Relaxed structures: CV2

In CV2, one V atom in 18 was replaced by Mg, Ru or Sb. All runs used one cell of 27 atoms, in which the atoms and the lattice relaxed.

Mg substituting for V in CV2 (P-3m1), 1 in 18, relaxed in r2SCAN:
{"group": "R3m", "cell": {"a": 8.674, "c": 13.582}, "sites": [["C", "9b", 0.2176, 0.4352, 0.7731], ["C", "9b", 0.2214, 0.1107, 0.7777], ["C", "9b", 0.2215, 0.4431, 0.1126], ["Mg", "3a", 0, 0, 0.2035], ["V", "3a", 0, 0, 0.5291], ["V", "3a", 0, 0, 0.8623], ["V", "9b", 0.1086, 0.5543, 0.0302], ["V", "9b", 0.1101, 0.2202, 0.6911], ["V", "9b", 0.1104, 0.2207, 0.0273], ["V", "18c", 0.0025, 0.3343, 0.8615]]}

Mg substituting for V in CV2 (P-3m1), 1 in 18, relaxed in PBEsol:
{"group": "R3m", "cell": {"a": 8.621, "c": 13.509}, "sites": [["C", "9b", 0.2177, 0.4353, 0.7734], ["C", "9b", 0.2211, 0.1106, 0.7779], ["C", "9b", 0.2215, 0.4431, 0.1124], ["Mg", "3a", 0, 0, 0.2042], ["V", "3a", 0, 0, 0.5286], ["V", "3a", 0, 0, 0.8622], ["V", "9b", 0.1079, 0.5539, 0.0303], ["V", "9b", 0.1099, 0.2198, 0.6911], ["V", "9b", 0.1102, 0.2204, 0.0273], ["V", "18c", 0.0023, 0.3338, 0.8613]]}

Ru substituting for V in CV2 (P-3m1), 1 in 18, relaxed in r2SCAN:
{"group": "R3m", "cell": {"a": 8.658, "c": 13.449}, "sites": [["C", "9b", 0.2192, 0.4385, 0.7762], ["C", "9b", 0.2216, 0.4432, 0.1112], ["C", "9b", 0.2219, 0.1109, 0.7778], ["Ru", "3a", 0, 0, 0.1962], ["V", "3a", 0, 0, 0.528], ["V", "3a", 0, 0, 0.8627], ["V", "9b", 0.1105, 0.2211, 0.0279], ["V", "9b", 0.1107, 0.2214, 0.3603], ["V", "9b", 0.1107, 0.2215, 0.6922], ["V", "18c", 0.001, 0.3337, 0.8627]]}

Ru substituting for V in CV2 (P-3m1), 1 in 18, relaxed in PBEsol:
{"group": "R3m", "cell": {"a": 8.608, "c": 13.374}, "sites": [["C", "9b", 0.2194, 0.4387, 0.7764], ["C", "9b", 0.2216, 0.4432, 0.1112], ["C", "9b", 0.222, 0.111, 0.7779], ["Ru", "3a", 0, 0, 0.1954], ["V", "3a", 0, 0, 0.5278], ["V", "3a", 0, 0, 0.8625], ["V", "9b", 0.1105, 0.221, 0.028], ["V", "9b", 0.1106, 0.2212, 0.3605], ["V", "9b", 0.1106, 0.2213, 0.6925], ["V", "18c", 0.0008, 0.3336, 0.8624]]}

Sb substituting for V in CV2 (P-3m1), 1 in 18, relaxed in r2SCAN:
{"group": "R3m", "cell": {"a": 8.68, "c": 13.689}, "sites": [["C", "9b", 0.2184, 0.4369, 0.7716], ["C", "9b", 0.2193, 0.1097, 0.7781], ["C", "9b", 0.2219, 0.4438, 0.1118], ["Sb", "3a", 0, 0, 0.2202], ["V", "3a", 0, 0, 0.5293], ["V", "3a", 0, 0, 0.8614], ["V", "9b", 0.105, 0.5525, 0.0325], ["V", "9b", 0.1097, 0.2194, 0.6914], ["V", "9b", 0.1105, 0.221, 0.0247], ["V", "18c", 0.0018, 0.3336, 0.8598]]}

Sb substituting for V in CV2 (P-3m1), 1 in 18, relaxed in PBEsol:
{"group": "R3m", "cell": {"a": 8.628, "c": 13.622}, "sites": [["C", "9b", 0.2185, 0.437, 0.7717], ["C", "9b", 0.2189, 0.1095, 0.7781], ["C", "9b", 0.2219, 0.4438, 0.1118], ["Sb", "3a", 0, 0, 0.2205], ["V", "3a", 0, 0, 0.529], ["V", "3a", 0, 0, 0.8613], ["V", "9b", 0.105, 0.5525, 0.0326], ["V", "9b", 0.1096, 0.2192, 0.6916], ["V", "9b", 0.1105, 0.221, 0.0248], ["V", "18c", 0.0019, 0.3335, 0.8595]]}
